Relaxed structures from a DFT study of Sc on Mg's site in MgO (Fm-3m)

They can include metastable forms, forms that only their symmetry keeps from distorting, and reference structures, such as a clean host or a free molecule. Many lattices were held, and may come from another functional.

A supercell with the defect (31 Mg, 32 O and 1 Sc atoms, charge +1), relaxed in r2SCAN:
64
Lattice="0 8.3859 0 -8.3859 0 0 0 0 8.3859" pbc="T T T"
O -6.289 0 0
Mg -4.193 0 0
O -2.097 0 0
Sc 0 0 0
Mg -6.257 2.129 0
O -4.193 2.093 0
Mg -2.129 2.129 0
O 0 2.097 0
O -6.293 4.193 0
Mg -4.193 4.193 0
O -2.093 4.193 0
Mg 0 4.193 0
Mg -6.257 6.257 0
O -4.193 6.293 0
Mg -2.129 6.257 0
O 0 6.289 0
Mg -6.257 0 2.129
O -4.193 0 2.093
Mg -2.128 0 2.129
O 0 0 2.097
O -6.295 2.091 2.091
Mg -4.193 2.103 2.103
O -2.091 2.091 2.091
Mg 0 2.129 2.129
Mg -6.283 4.193 2.103
O -4.193 4.193 2.094
Mg -2.103 4.193 2.103
O 0 4.193 2.093
O -6.295 6.295 2.091
Mg -4.193 6.283 2.103
O -2.091 6.295 2.091
Mg 0 6.257 2.129
O -6.293 0 4.193
Mg -4.193 0 4.193
O -2.093 0 4.193
Mg 0 0 4.193
Mg -6.283 2.103 4.193
O -4.193 2.094 4.193
Mg -2.103 2.103 4.193
O 0 2.093 4.193
O -6.292 4.193 4.193
Mg -4.193 4.193 4.193
O -2.094 4.193 4.193
Mg 0 4.193 4.193
Mg -6.283 6.283 4.193
O -4.193 6.292 4.193
Mg -2.103 6.283 4.193
O 0 6.293 4.193
Mg -6.257 0 6.257
O -4.193 0 6.293
Mg -2.128 0 6.257
O 0 0 6.289
O -6.295 2.091 6.295
Mg -4.193 2.103 6.283
O -2.091 2.091 6.295
Mg 0 2.129 6.257
Mg -6.283 4.193 6.283
O -4.193 4.193 6.292
Mg -2.103 4.193 6.283
O 0 4.193 6.293
O -6.295 6.295 6.295
Mg -4.193 6.283 6.283
O -2.091 6.295 6.295
Mg 0 6.257 6.257

A supercell with the defect (107 Mg, 108 O and 1 Sc atoms, charge +1), relaxed in r2SCAN:
216
Lattice="0 12.5789 0 -12.5789 0 0 0 0 12.5789" pbc="T T T"
O -10.481 0 0
Mg -8.362 0 0
O -6.289 0 0
Mg -4.216 0 0
O -2.097 0 0
Sc 0 0 0
Mg -10.446 2.133 0
O -8.386 2.094 0
Mg -6.289 2.102 0
O -4.193 2.094 0
Mg -2.132 2.132 0
O 0 2.097 0
O -10.485 4.193 0
Mg -8.378 4.201 0
O -6.289 4.193 0
Mg -4.201 4.201 0
O -2.094 4.193 0
Mg 0 4.216 0
Mg -10.477 6.289 0
O -8.386 6.289 0
Mg -6.289 6.289 0
O -4.193 6.289 0
Mg -2.101 6.289 0
O 0 6.289 0
O -10.485 8.386 0
Mg -8.378 8.378 0
O -6.289 8.386 0
Mg -4.201 8.378 0
O -2.094 8.386 0
Mg 0 8.362 0
Mg -10.446 10.446 0
Mg -2.133 10.446 0
O -8.386 10.485 0
Mg -6.289 10.477 0
O -4.193 10.485 0
O 0 10.481 0
Mg -10.446 0 2.133
O -8.386 0 2.094
Mg -6.289 0 2.101
O -4.193 0 2.094
Mg -2.132 0 2.133
O 0 0 2.098
O -10.489 2.09 2.09
Mg -8.378 2.102 2.102
O -6.289 2.096 2.096
Mg -4.201 2.102 2.102
O -2.09 2.09 2.09
Mg 0 2.133 2.133
Mg -10.477 4.201 2.102
O -8.387 4.192 2.095
Mg -6.289 4.196 2.099
O -4.192 4.192 2.095
Mg -2.102 4.201 2.102
O 0 4.193 2.094
O -10.483 6.29 2.096
Mg -8.383 6.29 2.099
O -6.289 6.29 2.096
Mg -4.196 6.29 2.099
O -2.096 6.289 2.096
Mg 0 6.29 2.102
Mg -10.477 8.378 2.102
O -8.387 8.387 2.095
Mg -6.289 8.383 2.099
O -4.192 8.387 2.095
Mg -2.102 8.378 2.102
O 0 8.386 2.094
Mg 0 10.446 2.133
O -10.489 10.489 2.09
Mg -8.378 10.477 2.102
O -6.289 10.483 2.096
Mg -4.201 10.477 2.102
O -2.09 10.489 2.09
O -10.485 0 4.193
Mg -8.378 0 4.201
O -6.289 0 4.193
Mg -4.201 0 4.201
O -2.094 0 4.193
Mg 0 0 4.217
Mg -10.477 2.102 4.201
O -8.387 2.095 4.192
Mg -6.289 2.099 4.196
O -4.192 2.095 4.192
Mg -2.102 2.102 4.201
O 0 2.094 4.193
O -10.484 4.192 4.192
Mg -8.384 4.195 4.195
O -6.289 4.192 4.192
Mg -4.195 4.195 4.195
O -2.095 4.192 4.192
Mg 0 4.201 4.201
Mg -10.48 6.29 4.196
O -8.387 6.29 4.192
Mg -6.289 6.29 4.195
O -4.192 6.289 4.192
Mg -2.099 6.29 4.196
O 0 6.29 4.193
O -10.484 8.387 4.192
Mg -8.384 8.384 4.195
O -6.29 8.387 4.192
Mg -4.195 8.384 4.195
O -2.095 8.387 4.192
Mg 0 8.378 4.201
Mg -10.477 10.477 4.201
O -8.387 10.484 4.192
Mg -6.289 10.48 4.196
O -4.192 10.484 4.192
Mg -2.102 10.477 4.201
O 0 10.485 4.193
Mg -10.477 0 6.289
O -8.386 0 6.289
Mg -6.289 0 6.289
O -4.193 0 6.289
Mg -2.102 0 6.289
O 0 0 6.289
O -10.483 2.096 6.29
Mg -8.383 2.099 6.29
O -6.289 2.096 6.289
Mg -4.196 2.099 6.29
O -2.096 2.096 6.29
Mg 0 2.102 6.29
Mg -10.48 4.196 6.29
O -8.386 4.192 6.289
Mg -6.289 4.195 6.289
O -4.192 4.192 6.289
Mg -2.099 4.196 6.29
O 0 4.193 6.29
O -10.483 6.289 6.289
Mg -8.384 6.29 6.289
O -6.289 6.289 6.289
Mg -4.195 6.289 6.289
O -2.096 6.289 6.289
Mg 0 6.289 6.289
Mg -10.48 8.383 6.289
O -8.387 8.387 6.289
Mg -6.289 8.384 6.289
O -4.192 8.386 6.289
Mg -2.099 8.383 6.289
O 0 8.386 6.289
O -10.483 10.483 6.289
Mg -8.383 10.48 6.289
O -6.29 10.483 6.289
Mg -4.196 10.48 6.289
O -2.096 10.483 6.289
Mg 0 10.477 6.289
O -10.485 0 8.386
Mg -8.378 0 8.378
O -6.289 0 8.386
Mg -4.201 0 8.378
O -2.094 0 8.386
Mg 0 0 8.362
Mg -10.477 2.102 8.378
O -8.387 2.095 8.387
Mg -6.289 2.099 8.383
O -4.192 2.095 8.387
Mg -2.102 2.102 8.378
O 0 2.094 8.386
O -10.484 4.192 8.387
Mg -8.384 4.195 8.384
O -6.289 4.192 8.386
Mg -4.195 4.195 8.384
O -2.095 4.192 8.387
Mg 0 4.201 8.378
Mg -10.48 6.289 8.383
O -8.387 6.289 8.386
Mg -6.289 6.289 8.384
O -4.192 6.289 8.386
Mg -2.099 6.289 8.383
O 0 6.289 8.386
O -10.484 8.387 8.387
Mg -8.384 8.384 8.383
O -6.29 8.386 8.386
Mg -4.195 8.383 8.383
O -2.095 8.387 8.387
Mg 0 8.378 8.377
Mg -10.477 10.477 8.378
O -8.387 10.484 8.387
Mg -6.29 10.48 8.383
O -4.192 10.484 8.387
Mg -2.102 10.477 8.378
O 0 10.484 8.386
Mg -10.446 0 10.446
Mg -2.132 0 10.446
Mg 0 2.133 10.446
Mg 0 10.446 10.446
O -8.386 0 10.485
Mg -6.289 0 10.477
O -4.193 0 10.485
O 0 0 10.481
O -10.489 2.09 10.489
Mg -8.378 2.102 10.477
O -6.289 2.096 10.483
Mg -4.201 2.102 10.477
O -2.09 2.09 10.489
Mg -10.477 4.201 10.477
O -8.387 4.192 10.484
Mg -6.289 4.196 10.48
O -4.192 4.192 10.484
Mg -2.102 4.201 10.477
O 0 4.193 10.485
O -10.483 6.289 10.483
Mg -8.383 6.289 10.48
O -6.289 6.289 10.483
Mg -4.196 6.289 10.48
O -2.096 6.289 10.483
Mg 0 6.289 10.477
Mg -10.477 8.378 10.477
O -8.387 8.387 10.484
Mg -6.289 8.383 10.48
O -4.192 8.387 10.484
Mg -2.102 8.378 10.477
O 0 8.386 10.484
O -10.489 10.489 10.489
Mg -8.378 10.477 10.477
O -6.289 10.483 10.483
Mg -4.201 10.477 10.477
O -2.09 10.489 10.489

A supercell with the defect (31 Mg, 32 O and 1 Sc atoms, charge +1), relaxed in HSE06 with r2SCAN's correction to the forces for the k-mesh:
64
Lattice="0 8.3936 0 -8.3936 0 0 0 0 8.3936" pbc="T T T"
O -6.3 0 0
Mg -4.197 0 0
O -2.093 0 0
Sc 0 0 0
Mg -6.262 2.131 0
O -4.197 2.094 0
Mg -2.131 2.131 0
O 0 2.093 0
O -6.299 4.197 0
Mg -4.197 4.197 0
O -2.094 4.197 0
Mg 0 4.197 0
Mg -6.262 6.262 0
O -4.197 6.299 0
Mg -2.131 6.262 0
O 0 6.3 0
Mg -6.262 0 2.131
O -4.197 0 2.094
Mg -2.131 0 2.131
O 0 0 2.093
O -6.301 2.093 2.093
Mg -4.197 2.105 2.105
O -2.093 2.093 2.093
Mg 0 2.131 2.131
Mg -6.289 4.197 2.105
O -4.197 4.197 2.096
Mg -2.105 4.197 2.105
O 0 4.197 2.094
O -6.301 6.301 2.093
Mg -4.197 6.289 2.105
O -2.093 6.301 2.093
Mg 0 6.262 2.131
O -6.299 0 4.197
Mg -4.197 0 4.197
O -2.094 0 4.197
Mg 0 0 4.197
Mg -6.289 2.105 4.197
O -4.197 2.096 4.197
Mg -2.105 2.105 4.197
O 0 2.094 4.197
O -6.298 4.197 4.197
Mg -4.197 4.197 4.197
O -2.096 4.197 4.197
Mg 0 4.197 4.197
Mg -6.289 6.289 4.197
O -4.197 6.298 4.197
Mg -2.105 6.289 4.197
O 0 6.299 4.197
Mg -6.262 0 6.262
O -4.197 0 6.299
Mg -2.131 0 6.262
O 0 0 6.3
O -6.301 2.093 6.3
Mg -4.197 2.105 6.289
O -2.093 2.093 6.3
Mg 0 2.131 6.262
Mg -6.289 4.197 6.289
O -4.197 4.197 6.298
Mg -2.105 4.197 6.289
O 0 4.197 6.299
O -6.301 6.301 6.3
Mg -4.197 6.289 6.289
O -2.093 6.301 6.3
Mg 0 6.262 6.262

A supercell with the defect (31 Mg, 32 O and 1 Sc atoms, charge +1), relaxed in PBEsol with r2SCAN's correction to the forces for the k-mesh:
64
Lattice="0 8.4158 0 -8.4158 0 0 0 0 8.4158" pbc="T T T"
O -6.32 0 0
Mg -4.208 0 0
O -2.096 0 0
Sc 0 0 0
Mg -6.281 2.135 0
O -4.208 2.099 0
Mg -2.135 2.135 0
O 0 2.096 0
O -6.317 4.208 0
Mg -4.208 4.208 0
O -2.099 4.208 0
Mg 0 4.208 0
Mg -6.281 6.281 0
O -4.208 6.317 0
Mg -2.135 6.281 0
O 0 6.32 0
Mg -6.281 0 2.135
O -4.208 0 2.099
Mg -2.135 0 2.135
O 0 0 2.096
O -6.318 2.098 2.098
Mg -4.208 2.11 2.11
O -2.098 2.098 2.098
Mg 0 2.135 2.134
Mg -6.306 4.208 2.11
O -4.208 4.208 2.101
Mg -2.11 4.208 2.11
O 0 4.208 2.099
O -6.318 6.318 2.098
Mg -4.208 6.306 2.11
O -2.098 6.318 2.098
Mg 0 6.281 2.135
O -6.317 0 4.208
Mg -4.208 0 4.208
O -2.099 0 4.208
Mg 0 0 4.208
Mg -6.306 2.11 4.208
O -4.208 2.101 4.208
Mg -2.11 2.11 4.208
O 0 2.099 4.208
O -6.315 4.208 4.208
Mg -4.208 4.208 4.208
O -2.101 4.208 4.208
Mg 0 4.208 4.208
Mg -6.306 6.306 4.208
O -4.208 6.315 4.208
Mg -2.11 6.306 4.208
O 0 6.317 4.208
Mg -6.281 0 6.281
O -4.208 0 6.317
Mg -2.135 0 6.281
O 0 0 6.32
O -6.318 2.098 6.318
Mg -4.208 2.11 6.306
O -2.098 2.098 6.318
Mg 0 2.135 6.281
Mg -6.306 4.208 6.306
O -4.208 4.208 6.315
Mg -2.11 4.208 6.306
O 0 4.208 6.317
O -6.318 6.318 6.318
Mg -4.208 6.306 6.306
O -2.098 6.318 6.318
Mg 0 6.281 6.281
